Relaxed structures: Nb2Sn

In Nb2Sn, every Sn atom was replaced by Ga, Ge or Pb. Each began in the structure of Nb2Sn, and the atoms and the lattice relaxed within its symmetry.

Nb2Sn (I4/mmm), relaxed in PBEsol (VASP):
{"group": "I4/mmm", "cell": {"a": 3.514, "c": 9.07}, "sites": [["Nb", "4e", 0, 0, 0.3255], ["Sn", "2a", 0, 0, 0]]}

Nb2Sn (I4/mmm), relaxed in LDA (GPAW):
{"group": "I4/mmm", "cell": {"a": 3.484, "c": 8.992}, "sites": [["Nb", "4e", 0, 0, 0.3254], ["Sn", "2a", 0, 0, 0]]}

Nb2Sn (I4/mmm), relaxed in MS0 (VASP):
{"group": "I4/mmm", "cell": {"a": 3.53, "c": 9.068}, "sites": [["Nb", "4e", 0, 0, 0.3263], ["Sn", "2a", 0, 0, 0]]}

Nb2Ga (I4/mmm), relaxed in LDA (GPAW):
{"group": "I4/mmm", "cell": {"a": 3.394, "c": 8.503}, "sites": [["Ga", "2a", 0, 0, 0], ["Nb", "4e", 0, 0, 0.3353]]}

Nb2Ga (I4/mmm), relaxed in MS0 (VASP):
{"group": "I4/mmm", "cell": {"a": 3.435, "c": 8.617}, "sites": [["Ga", "2a", 0, 0, 0], ["Nb", "4e", 0, 0, 0.3354]]}

Nb2Ge (I4/mmm), relaxed in PBEsol (VASP):
{"group": "I4/mmm", "cell": {"a": 3.409, "c": 8.625}, "sites": [["Ge", "2a", 0, 0, 0], ["Nb", "4e", 0, 0, 0.3336]]}

Nb2Ge (I4/mmm), relaxed in LDA (GPAW):
{"group": "I4/mmm", "cell": {"a": 3.382, "c": 8.555}, "sites": [["Ge", "2a", 0, 0, 0], ["Nb", "4e", 0, 0, 0.3334]]}

Nb2Ge (I4/mmm), relaxed in MS0 (VASP):
{"group": "I4/mmm", "cell": {"a": 3.419, "c": 8.648}, "sites": [["Ge", "2a", 0, 0, 0], ["Nb", "4e", 0, 0, 0.3338]]}

Nb2Pb (I4/mmm), relaxed in PBEsol (VASP):
{"group": "I4/mmm", "cell": {"a": 3.547, "c": 9.249}, "sites": [["Nb", "4e", 0, 0, 0.3225], ["Pb", "2a", 0, 0, 0]]}

Nb2Pb (I4/mmm), relaxed in LDA (GPAW):
{"group": "I4/mmm", "cell": {"a": 3.516, "c": 9.16}, "sites": [["Nb", "4e", 0, 0, 0.3226], ["Pb", "2a", 0, 0, 0]]}

Nb2Pb (I4/mmm), relaxed in MS0 (VASP):
{"group": "I4/mmm", "cell": {"a": 3.566, "c": 9.238}, "sites": [["Nb", "4e", 0, 0, 0.3235], ["Pb", "2a", 0, 0, 0]]}

Nb2Ga (I4/mmm), held on the lattice of Nb2Sn, relaxed in r2SCAN (VASP):
{"group": "I4/mmm", "cell": {"a": 3.55, "c": 9.109}, "sites": [["Ga", "2a", 0, 0, 0], ["Nb", "4e", 0, 0, 0.3325]]}

Nb2Ga (I4/mmm), held on the lattice of Nb2Sn, relaxed in PBEsol (VASP):
{"group": "I4/mmm", "cell": {"a": 3.514, "c": 9.07}, "sites": [["Ga", "2a", 0, 0, 0], ["Nb", "4e", 0, 0, 0.3322]]}

Nb2Ga (I4/mmm), held on the lattice of Nb2Sn, relaxed in LDA (GPAW):
{"group": "I4/mmm", "cell": {"a": 3.484, "c": 8.992}, "sites": [["Ga", "2a", 0, 0, 0], ["Nb", "4e", 0, 0, 0.332]]}

Nb2Ga (I4/mmm), held on the lattice of Nb2Sn, relaxed in MS0 (VASP):
{"group": "I4/mmm", "cell": {"a": 3.53, "c": 9.068}, "sites": [["Ga", "2a", 0, 0, 0], ["Nb", "4e", 0, 0, 0.3323]]}
